Relaxed structures: Sc4In3AlN8

In Sc4In3AlN8, one N atom in 16 (site 3 of 6) was replaced by C or P. All runs used one cell of 32 atoms, in which the atoms and the lattice relaxed.

Sc4In3AlN8 (Pmm2), relaxed in r2SCAN+D3(BJ)-ATM:
{"group": "Pmm2", "cell": {"a": 3.181, "b": 6.391, "c": 8.984}, "sites": [["Al", "1c", 0.5, 0, 0.2479], ["In", "1d", 0.5, 0.5, 0.2468], ["In", "2g", 0, 0.2455, 0.4982], ["N", "1c", 0.5, 0, 0.0042], ["N", "1c", 0.5, 0, 0.487], ["N", "1d", 0.5, 0.5, 0.4974], ["N", "1d", 0.5, 0.5, 0.9969], ["N", "2g", 0, 0.2233, 0.2461], ["N", "2g", 0, 0.2483, 0.7571], ["Sc", "1c", 0.5, 0, 0.7541], ["Sc", "1d", 0.5, 0.5, 0.7536], ["Sc", "2g", 0, 0.2459, 0.0046]]}

C substituting for N (site 3 of 6) in Sc4In3AlN8 (Pmm2), 1 in 16, spin-polarized, relaxed in r2SCAN:
32
Lattice="6.41 0 0 0 6.4421 -0.0001 -3.205 -0.0001 8.9729" pbc="T T T"
Sc 0 1.579 0.039
Sc 0 4.856 0.045
Sc 3.205 4.859 0.039
N 1.611 0.001 0.064
N 4.799 0.001 0.064
Sc 3.205 1.581 0.051
Al 1.6 0.003 2.222
Al 4.81 0.003 2.222
N 0 1.44 2.196
N 3.205 1.443 2.219
In 1.602 3.217 2.213
In 4.808 3.217 2.213
N 0 5.005 2.217
N 3.205 5.004 2.239
N 1.588 0.014 4.343
N 4.822 0.014 4.343
N -1.587 3.208 4.446
N 1.587 3.208 4.446
In 0 1.585 4.457
In 3.205 1.582 4.475
In 0 4.861 4.477
In 3.205 4.863 4.493
Sc -1.595 0.008 6.759
Sc 1.595 0.008 6.759
N 0 1.598 6.798
N 3.205 1.599 6.787
Sc -1.595 3.209 6.755
Sc 1.595 3.209 6.755
N 0 4.845 6.79
C 3.205 4.841 6.772
N -1.596 3.221 8.96
N 1.596 3.221 8.96

C substituting for N (site 3 of 6) in Sc4In3AlN8 (Pmm2), 1 in 16, spin-polarized, relaxed in PBEsol:
32
Lattice="6.3789 0 0 0 6.413 -0.0001 -3.1894 -0.0001 8.9431" pbc="T T T"
Sc 0 1.574 0.033
Sc 3.189 1.576 0.046
Sc 0 4.833 0.038
Sc 3.189 4.836 0.034
N 1.603 0.001 0.051
N 4.776 0.001 0.051
Al 1.593 0.003 2.209
Al 4.786 0.003 2.209
N 0 1.429 2.184
N 3.189 1.431 2.209
In 1.595 3.204 2.2
In 4.784 3.204 2.2
N 0 4.987 2.207
N 3.189 4.985 2.228
N 1.581 0.014 4.333
N 4.798 0.014 4.333
In 0 1.578 4.446
N -1.579 3.193 4.434
N 1.579 3.193 4.434
In 3.189 1.575 4.467
In 0 4.839 4.469
In 3.189 4.84 4.492
Sc -1.587 0.01 6.742
Sc 1.587 0.01 6.742
Sc -1.587 3.195 6.737
Sc 1.587 3.195 6.737
N 0 1.591 6.786
N 3.189 1.592 6.775
N 0 4.821 6.778
C 3.189 4.818 6.76
N -1.588 3.206 8.919
N 1.588 3.206 8.919

C substituting for N (site 3 of 6) in Sc4In3AlN8 (Pmm2), 1 in 16, spin-polarized, relaxed in r2SCAN+D3(BJ)-ATM:
32
Lattice="6.393 0 0 0 6.4249 -0.0001 -3.1965 -0.0001 8.9512" pbc="T T T"
Sc 0 1.575 0.038
Sc 0 4.843 0.044
Sc 3.197 4.846 0.038
N 1.606 0.001 0.064
N 4.787 0.001 0.064
Sc 3.197 1.577 0.05
Al 1.596 0.004 2.216
Al 4.798 0.004 2.216
N 0 1.436 2.191
N 3.197 1.439 2.214
In 1.598 3.209 2.207
In 4.795 3.209 2.207
N 0 4.992 2.212
N 3.197 4.99 2.234
N 1.584 0.014 4.334
N 4.809 0.014 4.334
In 0 1.58 4.447
N -1.583 3.2 4.437
N 1.583 3.2 4.437
In 3.197 1.578 4.466
In 0 4.847 4.467
In 3.197 4.85 4.482
Sc -1.591 0.008 6.741
Sc 1.591 0.008 6.741
Sc -1.591 3.2 6.738
Sc 1.591 3.2 6.738
N 0 1.595 6.781
N 3.197 1.596 6.77
N 0 4.832 6.774
C 3.197 4.829 6.756
N -1.592 3.212 8.938
N 1.592 3.212 8.938

P substituting for N (site 3 of 6) in Sc4In3AlN8 (Pmm2), 1 in 16, relaxed in r2SCAN:
32
Lattice="6.4799 0 0 0 6.5086 0.0023 -3.24 0.0033 9.1092" pbc="T T T"
Sc 0 1.614 0.041
N 1.636 3.24 0.001
N 4.844 3.24 0.001
N 1.633 0.013 0.071
N 4.847 0.013 0.071
Sc 3.24 1.597 0.144
Sc 3.24 4.897 0.052
Sc 0 4.925 0.205
N 0 1.45 2.186
N 3.24 5.05 2.204
Al 1.611 0.03 2.263
Al 4.869 0.03 2.263
N 3.24 1.46 2.257
In 1.616 3.235 2.254
In 4.864 3.235 2.254
N 0 5.047 2.276
N 1.6 0.026 4.345
N 4.88 0.026 4.345
In 0 1.593 4.441
In 3.24 4.934 4.37
N -1.591 3.226 4.489
N 1.591 3.226 4.489
In 3.24 1.595 4.564
In 0 4.92 4.563
P 3.24 4.885 6.818
Sc -1.532 0.09 6.932
Sc 1.532 0.09 6.932
N 0 1.614 6.913
N 3.24 1.612 6.91
Sc -1.53 3.164 6.884
Sc 1.53 3.164 6.884
N 0 4.9 6.914

P substituting for N (site 3 of 6) in Sc4In3AlN8 (Pmm2), 1 in 16, relaxed in PBEsol:
32
Lattice="6.4502 0 0 0 6.4743 0.003 -3.2251 0.0041 9.0757" pbc="T T T"
Sc 0 1.602 0.033
Sc 3.225 4.868 0.042
N 1.625 0.019 0.059
N 4.826 0.019 0.059
Sc 3.225 1.586 0.134
Sc 0 4.89 0.2
Al 1.605 0.027 2.247
Al 4.845 0.027 2.247
N 0 1.44 2.173
N 3.225 1.45 2.247
In 1.609 3.216 2.241
In 4.841 3.216 2.241
N 3.225 5.036 2.189
N 0 5.029 2.269
N 1.593 0.027 4.34
N 4.857 0.027 4.34
In 0 1.586 4.43
In 3.225 4.907 4.354
N -1.586 3.212 4.478
N 1.586 3.212 4.478
In 3.225 1.589 4.56
In 0 4.895 4.557
P 3.225 4.849 6.799
Sc -1.531 0.097 6.908
Sc 1.531 0.097 6.908
N 0 1.598 6.902
N 3.225 1.583 6.897
Sc -1.514 3.157 6.867
Sc 1.514 3.157 6.867
N 0 4.855 6.902
N -1.599 3.239 9.065
N 1.599 3.239 9.065

P substituting for N (site 3 of 6) in Sc4In3AlN8 (Pmm2), 1 in 16, relaxed in r2SCAN+D3(BJ)-ATM:
32
Lattice="6.4629 0 0 0 6.4918 0.002 -3.2315 0.0028 9.0823" pbc="T T T"
Sc 0 1.609 0.039
N 1.632 3.232 0
N 4.831 3.232 0
Sc 3.231 4.885 0.048
N 1.629 0.013 0.072
N 4.834 0.013 0.072
Sc 3.231 1.593 0.139
Sc 0 4.912 0.203
N 0 1.446 2.181
In 1.613 3.227 2.247
In 4.85 3.227 2.247
N 3.231 5.038 2.198
Al 1.608 0.03 2.255
Al 4.855 0.03 2.255
N 3.231 1.454 2.252
N 0 5.035 2.273
N 1.596 0.026 4.339
N 4.867 0.026 4.339
In 0 1.589 4.43
In 3.231 4.921 4.36
N -1.588 3.218 4.479
N 1.588 3.218 4.479
In 3.231 1.592 4.552
In 0 4.906 4.55
P 3.231 4.871 6.802
Sc -1.529 0.089 6.903
Sc 1.529 0.089 6.903
N 0 1.609 6.891
N 3.231 1.607 6.889
Sc -1.526 3.157 6.861
Sc 1.526 3.157 6.861
N 0 4.886 6.892
